Relaxed structures: FePtNi

The amount of Ga in FePtNi was varied, by putting it in place of one Pt atom in cells of 27 and 12 atoms. In each cell the atoms and the lattice relaxed.

Ga substituting for Pt in FePtNi (P3m1), 11.1% Ga, spin-polarized, relaxed in PBEsol (VASP):
{"group": "R3m", "cell": {"a": 7.892, "c": 18.781}, "sites": [["Fe", "9b", 0.221, 0.1105, 0.7827], ["Fe", "9b", 0.222, 0.111, 0.1154], ["Fe", "9b", 0.2221, 0.4442, 0.1153], ["Ga", "3a", 0, 0, 0.6624], ["Ni", "9b", 0.1104, 0.5552, 0.2174], ["Ni", "9b", 0.1105, 0.5553, 0.8845], ["Ni", "9b", 0.1109, 0.5555, 0.5513], ["Pt", "3a", 0, 0, 0], ["Pt", "3a", 0, 0, 0.3342], ["Pt", "18c", 0.0027, 0.3359, 0.3339]]}

Ga substituting for Pt in FePtNi (P3m1), 25% Ga, spin-polarized, relaxed in PBEsol (VASP):
{"group": "P3m1", "cell": {"a": 5.242, "c": 6.257}, "sites": [["Fe", "1b", "1/3", "2/3", 0.9881], ["Fe", "3d", 0.3307, 0.1653, 0.9852], ["Ga", "1a", 0, 0, 0.3459], ["Ni", "1c", "2/3", "1/3", 0.6802], ["Ni", "3d", 0.1678, 0.3356, 0.6792], ["Pt", "3d", 0.5001, 0.0003, 0.3308]]}
